Relaxed structures: Ca3Au9Sn2

In Ca3Au9Sn2, one Ca atom in 6 (18-fold site) was replaced by Sc or Zr. All runs used one cell of 28 atoms, in which the atoms and the lattice relaxed.

Ca3Au9Sn2 (C2/m), relaxed in PBEsol:
{"group": "C2/m", "cell": {"a": 14.029, "b": 10.371, "c": 4.287, "beta": 107.76}, "sites": [["Au", "2b", 0, 0.5, 0], ["Au", "8j", 0.1462, 0.2974, 0.1461], ["Au", "8j", 0.1523, 0.128, 0.6522], ["Ca", "2a", 0, 0, 0], ["Ca", "4i", 0.2106, 0.5, 0.7109], ["Sn", "4h", 0, 0.3105, 0.5]]}

Ca3Au9Sn2 (C2/m), relaxed in r2SCAN+D3(BJ):
{"group": "C2/m", "cell": {"a": 13.938, "b": 10.608, "c": 4.229, "beta": 107.57}, "sites": [["Au", "2b", 0, 0.5, 0], ["Au", "8j", 0.1483, 0.2973, 0.1478], ["Au", "8j", 0.1488, 0.1256, 0.6484], ["Ca", "2a", 0, 0, 0], ["Ca", "4i", 0.2094, 0.5, 0.7097], ["Sn", "4h", 0, 0.3116, 0.5]]}

Sc substituting for Ca (18-fold site) in Ca3Au9Sn2 (C2/m), 1 in 6, relaxed in r2SCAN:
{"group": "C2/m", "cell": {"a": 13.441, "b": 11.527, "c": 7.994, "beta": 107.61}, "sites": [["Au", "2b", 0, 0.5, 0], ["Au", "2d", 0, 0.5, 0.5], ["Au", "8j", 0.1264, 0.1197, 0.8328], ["Au", "8j", 0.1267, 0.1192, 0.2968], ["Au", "8j", 0.1645, 0.3035, 0.0857], ["Au", "8j", 0.1693, 0.2815, 0.5856], ["Ca", "2c", 0, 0, 0.5], ["Ca", "4i", 0.2094, 0.5, 0.8521], ["Ca", "4i", 0.2146, 0.5, 0.3613], ["Sc", "2a", 0, 0, 0], ["Sn", "8j", 0.0004, 0.3191, 0.7443]]}

Sc substituting for Ca (18-fold site) in Ca3Au9Sn2 (C2/m), 1 in 6, relaxed in PBEsol:
{"group": "C2/m", "cell": {"a": 13.245, "b": 11.423, "c": 7.962, "beta": 107.75}, "sites": [["Au", "2b", 0, 0.5, 0], ["Au", "2d", 0, 0.5, 0.5], ["Au", "8j", 0.1248, 0.1199, 0.831], ["Au", "8j", 0.1255, 0.1195, 0.2965], ["Au", "8j", 0.1658, 0.3014, 0.0852], ["Au", "8j", 0.1698, 0.2804, 0.586], ["Ca", "2c", 0, 0, 0.5], ["Ca", "4i", 0.2107, 0.5, 0.8526], ["Ca", "4i", 0.2163, 0.5, 0.3619], ["Sc", "2a", 0, 0, 0], ["Sn", "8j", 0, 0.3211, 0.2554]]}

Sc substituting for Ca (18-fold site) in Ca3Au9Sn2 (C2/m), 1 in 6, relaxed in r2SCAN+D3(BJ):
{"group": "C2/m", "cell": {"a": 13.314, "b": 11.472, "c": 7.938, "beta": 107.61}, "sites": [["Au", "2b", 0, 0.5, 0], ["Au", "2d", 0, 0.5, 0.5], ["Au", "8j", 0.1256, 0.1198, 0.8316], ["Au", "8j", 0.1261, 0.1193, 0.2971], ["Au", "8j", 0.1648, 0.3033, 0.0853], ["Au", "8j", 0.1689, 0.2825, 0.5853], ["Ca", "2c", 0, 0, 0.5], ["Ca", "4i", 0.2097, 0.5, 0.8521], ["Ca", "4i", 0.2152, 0.5, 0.3616], ["Sc", "2a", 0, 0, 0], ["Sn", "8j", 0.0002, 0.3199, 0.7446]]}

Sc substituting for Ca (18-fold site) in Ca3Au9Sn2 (C2/m), 1 in 6, relaxed in HSE06:
{"group": "C2/m", "cell": {"a": 13.455, "b": 11.518, "c": 8.064, "beta": 107.74}, "sites": [["Au", "2b", 0, 0.5, 0], ["Au", "2d", 0, 0.5, 0.5], ["Au", "8j", 0.125, 0.1199, 0.8311], ["Au", "8j", 0.1255, 0.1195, 0.2965], ["Au", "8j", 0.1652, 0.3011, 0.0852], ["Au", "8j", 0.1691, 0.2808, 0.5852], ["Ca", "2c", 0, 0, 0.5], ["Ca", "4i", 0.2104, 0.5, 0.8528], ["Ca", "4i", 0.2152, 0.5, 0.3612], ["Sc", "2a", 0, 0, 0], ["Sn", "8j", 0.0002, 0.3202, 0.7455]]}

Zr substituting for Ca (18-fold site) in Ca3Au9Sn2 (C2/m), 1 in 6, relaxed in r2SCAN:
{"group": "C2/m", "cell": {"a": 13.445, "b": 11.539, "c": 8.025, "beta": 107.98}, "sites": [["Au", "2b", 0, 0.5, 0], ["Au", "2d", 0, 0.5, 0.5], ["Au", "8j", 0.1272, 0.1198, 0.2955], ["Au", "8j", 0.1278, 0.1203, 0.8368], ["Au", "8j", 0.1613, 0.3055, 0.0854], ["Au", "8j", 0.1701, 0.2755, 0.5875], ["Ca", "2c", 0, 0, 0.5], ["Ca", "4i", 0.2088, 0.5, 0.8514], ["Ca", "4i", 0.215, 0.5, 0.362], ["Sn", "8j", 0.0009, 0.3189, 0.7411], ["Zr", "2a", 0, 0, 0]]}

Zr substituting for Ca (18-fold site) in Ca3Au9Sn2 (C2/m), 1 in 6, relaxed in PBEsol:
{"group": "C2/m", "cell": {"a": 13.254, "b": 11.413, "c": 8.001, "beta": 108.02}, "sites": [["Au", "2b", 0, 0.5, 0], ["Au", "2d", 0, 0.5, 0.5], ["Au", "8j", 0.1259, 0.1201, 0.2958], ["Au", "8j", 0.1261, 0.1205, 0.8338], ["Au", "8j", 0.1633, 0.3027, 0.0848], ["Au", "8j", 0.1703, 0.2762, 0.5872], ["Ca", "2c", 0, 0, 0.5], ["Ca", "4i", 0.2104, 0.5, 0.8521], ["Ca", "4i", 0.2167, 0.5, 0.3623], ["Sn", "8j", 0.0003, 0.3213, 0.7423], ["Zr", "2a", 0, 0, 0]]}

Zr substituting for Ca (18-fold site) in Ca3Au9Sn2 (C2/m), 1 in 6, relaxed in r2SCAN+D3(BJ):
{"group": "C2/m", "cell": {"a": 13.327, "b": 11.468, "c": 7.975, "beta": 107.97}, "sites": [["Au", "2b", 0, 0.5, 0], ["Au", "2d", 0, 0.5, 0.5], ["Au", "8j", 0.1268, 0.1199, 0.2966], ["Au", "8j", 0.1273, 0.1204, 0.8349], ["Au", "8j", 0.1618, 0.3047, 0.0849], ["Au", "8j", 0.1693, 0.2775, 0.5868], ["Ca", "2c", 0, 0, 0.5], ["Ca", "4i", 0.2093, 0.5, 0.8514], ["Ca", "4i", 0.2155, 0.5, 0.362], ["Sn", "8j", 0.0006, 0.3199, 0.7417], ["Zr", "2a", 0, 0, 0]]}

Zr substituting for Ca (18-fold site) in Ca3Au9Sn2 (C2/m), 1 in 6, relaxed in HSE06:
{"group": "C2/m", "cell": {"a": 13.458, "b": 11.512, "c": 8.097, "beta": 108.11}, "sites": [["Au", "2b", 0, 0.5, 0], ["Au", "2d", 0, 0.5, 0.5], ["Au", "8j", 0.1255, 0.1201, 0.2951], ["Au", "8j", 0.1259, 0.1204, 0.8347], ["Au", "8j", 0.1625, 0.3025, 0.0851], ["Au", "8j", 0.1699, 0.2753, 0.5872], ["Ca", "2c", 0, 0, 0.5], ["Ca", "4i", 0.2105, 0.5, 0.8525], ["Ca", "4i", 0.2157, 0.5, 0.362], ["Sn", "8j", 0.0008, 0.3202, 0.7428], ["Zr", "2a", 0, 0, 0]]}
